Relaxed structures: MgHf2O5

In MgHf2O5, every Hf atom was replaced by Ti, Ge or Sn. Each began in the structure of MgHf2O5, and the atoms and the lattice relaxed within its symmetry.

MgHf2O5 (Cmcm), relaxed in r2SCAN:
{"group": "Cmcm", "cell": {"a": 3.952, "b": 10.298, "c": 10.407}, "sites": [["Hf", "8f", 0, 0.1369, 0.0684], ["Mg", "4c", 0, 0.1854, 0.75], ["O", "4c", 0, 0.2282, 0.25], ["O", "8f", 0, 0.049, 0.6136], ["O", "8f", 0, 0.3063, 0.5672]]}

MgHf2O5 (Cmcm), relaxed in PBEsol:
{"group": "Cmcm", "cell": {"a": 3.946, "b": 10.287, "c": 10.394}, "sites": [["Hf", "8f", 0, 0.1369, 0.068], ["Mg", "4c", 0, 0.1862, 0.75], ["O", "4c", 0, 0.2274, 0.25], ["O", "8f", 0, 0.049, 0.6136], ["O", "8f", 0, 0.306, 0.5671]]}

MgGe2O5 (Cmcm), relaxed in r2SCAN:
{"group": "Cmcm", "cell": {"a": 3.602, "b": 9.675, "c": 9.706}, "sites": [["Ge", "8f", 0, 0.1296, 0.0639], ["Mg", "4c", 0, 0.1944, 0.75], ["O", "4c", 0, 0.207, 0.25], ["O", "8f", 0, 0.05, 0.6117], ["O", "8f", 0, 0.3128, 0.555]]}

MgSn2O5 (Cmcm), relaxed in r2SCAN:
{"group": "Cmcm", "cell": {"a": 3.941, "b": 10.319, "c": 10.215}, "sites": [["Mg", "4c", 0, 0.1877, 0.75], ["O", "4c", 0, 0.2255, 0.25], ["O", "8f", 0, 0.0516, 0.615], ["O", "8f", 0, 0.3059, 0.5642], ["Sn", "8f", 0, 0.1356, 0.0666]]}

MgTi2O5 (Cmcm), held on the lattice of MgHf2O5, relaxed in r2SCAN:
{"group": "Cmcm", "cell": {"a": 3.953, "b": 10.298, "c": 10.407}, "sites": [["Mg", "4c", 0, 0.1992, 0.75], ["O", "4c", 0, 0.2081, 0.25], ["O", "8f", 0, 0.043, 0.609], ["O", "8f", 0, 0.3116, 0.5631], ["Ti", "8f", 0, 0.1308, 0.0673]]}

MgTi2O5 (Cmcm), held on the lattice of MgHf2O5, relaxed in PBEsol:
{"group": "Cmcm", "cell": {"a": 3.946, "b": 10.287, "c": 10.394}, "sites": [["Mg", "4c", 0, 0.2001, 0.75], ["O", "4c", 0, 0.2066, 0.25], ["O", "8f", 0, 0.043, 0.6087], ["O", "8f", 0, 0.3114, 0.5625], ["Ti", "8f", 0, 0.1309, 0.0665]]}
